Cs2IrCl4IBr (I4mm)

Cs2IrCl4IBr was modelled from Cs2IrCl4Br2 (I4/mmm) by replacing 50% of the Br by I in an ordered pattern.

Method
We optimised the atoms and lattice with plane-wave r2SCAN in VASP, keeping the symmetry. For comparison we relaxed it with PBEsol (VASP) and the machine-learned potential MACE-MPA-0.

Computing times, on virtual CPUs of a shared Intel Xeon server
Method | k-points | One run
r2SCAN (VASP) | 6×6×6 | not given
r2SCAN (GPAW) | 6×6×6 | 4.6 min on 8 CPUs
PBEsol (VASP) | 6×6×6 | not given
SCAN+rVV10 (VASP) | 6×6×6 | not given
MACE-MPA-0 | n/a | under 1 s on 1 CPU
One run is the wall time to compute the 9-atom cell from scratch, at fixed geometry with those k-points, plus any analysis of its bands, orbitals and charges, which differs between methods.

r2SCAN often misses the gap of magnetic compounds like this one. The formation energy's elemental references include the Br2 molecule and the I2 molecule. Bulk Cs2IrCl4IBr was computed with parallel spins. At its relaxed geometry under PBEsol, one antiparallel start ends about 20 meV per magnetic atom higher, and no other order was tried.

Structure
data_Cs2IrCl4IBr
_symmetry_space_group_name_H-M 'I4mm'
_symmetry_Int_Tables_number 107
_cell_length_a 7.802
_cell_length_b 7.802
_cell_length_c 9.605
_cell_angle_alpha 90
_cell_angle_beta 90
_cell_angle_gamma 90
loop_
_atom_site_label
_atom_site_fract_x
_atom_site_fract_y
_atom_site_fract_z
Cl1 0.2865 0.2865 0.4982
I1 0 0 0.2745
Br1 0 0 0.7403
Cs1 0 0.5 0.2463
Ir1 0 0 0.9999

Properties
Property | Method and value
Formation energy (eV/atom) | r2SCAN gives −1.358, PBEsol gives −1.202, MACE-MPA-0 gives −1.250
Spin moment per atom (μB) | r2SCAN gives 0.11, PBEsol gives 0.10
Volume per atom (Å³) | r2SCAN gives 32.48, PBEsol gives 30.94, MACE-MPA-0 gives 36.22
Bulk modulus (GPa) | MACE-MPA-0 gives 9

It has no band gap in r2SCAN, and the states at the Fermi level are mainly Ir d. The hybrid HSE06 in the program VASP has no result, as it failed a test of convergence.

Stability
At 0 K, MACE-MPA-0 finds no imaginary vibration in a supercell of 72 atoms.